Magnetic moments of RbGdSiS4 (P21)

The starting structure is that of KLaSiS4 (P21), with La replaced by Gd, and K replaced by Rb.

Method
VASP relaxed the atoms and the lattice in PBE+U, with PBE PAW potentials (Si, S, Rb_sv, Gd), a 520 eV cutoff, Gaussian smearing of 0.05 eV, U = 6 eV on Gd f and 4×4×3 k-points along the computed cell's own vectors. The spins are collinear and spin–orbit coupling is left out, so no moment has an orbital part. An atom's moment is the part within a sphere round it, so the atoms' moments needn't add up to the cell's. In a test, a search of spin orders like the one below ended with antiparallel spins for three in four known antiferromagnets, and with parallel ones for seven in eight ferromagnets.

Computing times, on virtual CPUs of a shared Intel Xeon server
Method | k-points | Work | Runs | Total CPU time
PBE+U (VASP) | 4×4×3 | 1 cell of 14 atoms, relaxed | 5 | 6.3 h
A total includes any relaxation, mostly from another method's geometry, and further runs for band edges, spin states, other properties or references, whose cells and meshes can differ.

The PBE+U formation energy is against the pure elements, each relaxed by the same method. It includes the fitted corrections of Wang et al. (2021) that the Materials Project uses: −0.503 eV for each S. In a test on known compounds, such values lay typically 0.05 eV per atom from measured enthalpies, and over 0.18 in one case of ten. It doesn't show whether the crystal is stable against other compounds.

Structure
The crystal is monoclinic (P21). Its 14-atom cell in JSON:
{"lattice_angstrom": [[6.4915, 0.0, -0.087], [0.0, 6.7224, 0.0], [-2.6438, 0.0, 8.6864]], "species": ["Si", "Si", "S", "S", "S", "S", "S", "S", "S", "S", "Rb", "Rb", "Gd", "Gd"], "fractional": [[0.7192, 0.4624, 0.8313], [0.2808, 0.9624, 0.1687], [0.9142, 0.4658, 0.6825], [0.4799, 0.2324, 0.7861], [0.5252, 0.7261, 0.8066], [0.0822, 0.9061, 0.9378], [0.9178, 0.4061, 0.0622], [0.4748, 0.2261, 0.1934], [0.5201, 0.7324, 0.2139], [0.0858, 0.9658, 0.3175], [0.773, 0.9747, 0.5662], [0.227, 0.4747, 0.4338], [0.2705, 0.4995, 0.9526], [0.7295, 0.9995, 0.0474]]}

Spin moments in μB, in the same order of atoms:
PBE+U: 0.00 0.00 −0.01 −0.02 −0.02 −0.02 −0.02 −0.02 −0.02 −0.01 0.00 0.00 6.86 6.86

Results
Net spin moment of the 14-atom cell: PBE+U gives 14.00 μB
Formation energy: PBE+U gives −1.714 eV/atom
Volume: PBE+U gives 26.97 Å³ per atom

In PBE+U the state given has parallel spins, and a gap at the computed k-points. Its spins started with sizes of 7 μB on Gd. The crystal was first relaxed from a start with parallel spins, and two other patterns of signs were then tried at that geometry. The first state is the one given. The nearest other had antiparallel spins that cancel, and lay within 1 meV per atom of Gd of it, above or below. So small a difference leaves the true order open. The relaxation kept the symmetry of the atoms and their starting spins. Any distortions of under 0.02 Å were then averaged out.